Relaxed structures: Ag2CuSiS4

In Ag2CuSiS4, one Cu atom in 4 was replaced by Co or Sb. All runs used one cell of 32 atoms, in which the atoms and the lattice relaxed.

Ag2CuSiS4 (I-4), relaxed in PBEsol:
{"group": "I-4", "cell": {"a": 5.496, "c": 10.32}, "sites": [["Ag", "2a", 0, 0, 0], ["Ag", "2d", 0, 0.5, 0.75], ["Cu", "2b", 0, 0, 0.5], ["S", "8g", 0.2066, 0.7402, 0.3714], ["Si", "2c", 0, 0.5, 0.25]]}

Co substituting for Cu in Ag2CuSiS4 (I-4), 1 in 4, spin-polarized, relaxed in PBEsol:
{"group": "I-4", "cell": {"a": 7.782, "c": 20.543}, "sites": [["Ag", "4e", 0, 0, 0.2528], ["Ag", "4f", 0, 0.5, 0.5002], ["Ag", "8g", 0.2467, 0.2489, 0.1238], ["Co", "2a", 0, 0, 0], ["Cu", "2b", 0, 0, 0.5], ["Cu", "2c", 0, 0.5, 0.25], ["Cu", "2d", 0, 0.5, 0.75], ["S", "8g", 0.0252, 0.2648, 0.8137], ["S", "8g", 0.0263, 0.7667, 0.5639], ["S", "8g", 0.0271, 0.2698, 0.316], ["S", "8g", 0.0292, 0.7721, 0.062], ["Si", "8g", 0.2467, 0.7471, 0.6254]]}

Co substituting for Cu in Ag2CuSiS4 (I-4), 1 in 4, spin-polarized, relaxed in HSE06 (doubtful):
{"group": "I-4", "cell": {"a": 7.963, "c": 20.742}, "sites": [["Ag", "4e", 0, 0, 0.2512], ["Ag", "4f", 0, 0.5, 0.5024], ["Ag", "8g", 0.2466, 0.253, 0.6258], ["Co", "2a", 0, 0, 0], ["Cu", "2b", 0, 0, 0.5], ["Cu", "2c", 0, 0.5, 0.25], ["Cu", "2d", 0, 0.5, 0.75], ["S", "8g", 0.0313, 0.7654, 0.0655], ["S", "8g", 0.0317, 0.2685, 0.3158], ["S", "8g", 0.0326, 0.7678, 0.5657], ["S", "8g", 0.0332, 0.2659, 0.8145], ["Si", "8g", 0.2493, 0.7501, 0.6255]]}

Sb substituting for Cu in Ag2CuSiS4 (I-4), 1 in 4, relaxed in PBEsol:
{"group": "I-4", "cell": {"a": 7.846, "c": 21.055}, "sites": [["Ag", "4e", 0, 0, 0.2463], ["Ag", "4f", 0, 0.5, 0.5078], ["Ag", "8g", 0.2352, 0.2511, 0.628], ["Cu", "2b", 0, 0, 0.5], ["Cu", "2c", 0, 0.5, 0.25], ["Cu", "2d", 0, 0.5, 0.75], ["S", "8g", 0.0225, 0.2632, 0.3109], ["S", "8g", 0.0242, 0.7355, 0.0743], ["S", "8g", 0.0308, 0.2693, 0.8141], ["S", "8g", 0.0326, 0.7715, 0.5648], ["Sb", "2a", 0, 0, 0], ["Si", "8g", 0.241, 0.7574, 0.6302]]}

Sb substituting for Cu in Ag2CuSiS4 (I-4), 1 in 4, relaxed in HSE06:
{"group": "I-4", "cell": {"a": 8.116, "c": 20.564}, "sites": [["Ag", "4e", 0, 0, 0.2565], ["Ag", "4f", 0, 0.5, 0.5081], ["Ag", "8g", 0.2109, 0.2418, 0.634], ["Cu", "2b", 0, 0, 0.5], ["Cu", "2c", 0, 0.5, 0.25], ["Cu", "2d", 0, 0.5, 0.75], ["S", "8g", 0.0241, 0.7608, 0.0688], ["S", "8g", 0.028, 0.2618, 0.8136], ["S", "8g", 0.0407, 0.2765, 0.318], ["S", "8g", 0.0445, 0.7672, 0.5624], ["Sb", "2a", 0, 0, 0], ["Si", "8g", 0.2388, 0.7412, 0.6289]]}
